Tetragonal Zr2AgCu from first principles

Zr2AgCu was built from Zr2AuZn (P4/mmm) by replacing Au by Ag, then replacing Zn by Cu.

Structure relaxed by r2SCAN in our DFT code. Relaxed separately: the hybrid HSE06 (our DFT code), PBEsol (our DFT code) and SOGGA (VASP).

Computing times, on virtual CPUs of a shared AMD EPYC server
Method | k-points | One run
r2SCAN (our DFT code) | 12×12×5 | 27 s on 1 CPU
r2SCAN (VASP) | 12×12×5 | not given
PBEsol (our DFT code) | 12×12×5 | 22 s on 1 CPU
SOGGA (VASP) | 12×12×5 | not given
r2SCAN+SOC (our DFT code) | 12×12×5 | 53 s on 1 CPU
HSE06 (our DFT code) | 10×10×4 | 30 s on 4 CPUs
One run is the wall time to compute the 4-atom cell from scratch, at fixed geometry with those k-points, plus any analysis of its bands, orbitals and charges, which differs between methods.

A machine-learned potential finds that this structure, once disturbed, distorts and gains at least 6 meV per atom. HSE06 tends to make a metal's bands too wide and its moments too large, so a GGA is often nearer to measurement. SOGGA is a GGA for solids, which keeps the gradient expansion to second order. The density of states is a broadened average over interpolated bands, and can be 20% or more from the value at the Fermi level itself.

data_Zr2AgCu
_symmetry_space_group_name_H-M 'P4/mmm'
_symmetry_Int_Tables_number 123
_cell_length_a 2.993
_cell_length_b 2.993
_cell_length_c 8.184
_cell_angle_alpha 90
_cell_angle_beta 90
_cell_angle_gamma 90
loop_
_atom_site_label
_atom_site_fract_x
_atom_site_fract_y
_atom_site_fract_z
Cu1 0.5 0.5 0.5
Zr1 0 0 0.2714
Ag1 0.5 0.5 0

Property | r2SCAN | HSE06 | PBEsol | SOGGA
Formation energy (eV/atom) | −0.035 | 0.025 | −0.085 | −0.070
Volume per atom (Å³) | 18.33 | 18.56 | 17.72 | 17.58
Bulk modulus (GPa) | n/a | n/a | 119 | 121
Density of states at E_F (states/eV per atom) | 0.99 | 0.85 | 0.94 | 0.93
Shear modulus (GPa) | n/a | n/a | 43 | 45
Debye temperature from elasticity (K) | n/a | n/a | 293 | 298
Highest phonon at Γ (cm⁻¹) | 183 | 175 | 192 | 197

It has no band gap in r2SCAN, and the states at the Fermi level are mainly Zr d. It has none in HSE06 either. The machine-learned potential SevenNet-l3i5 has no result, as it relaxes the parent to another structure.

At 0 K, r2SCAN finds no imaginary vibration at the zone centre, though HSE06 finds it unstable against strain.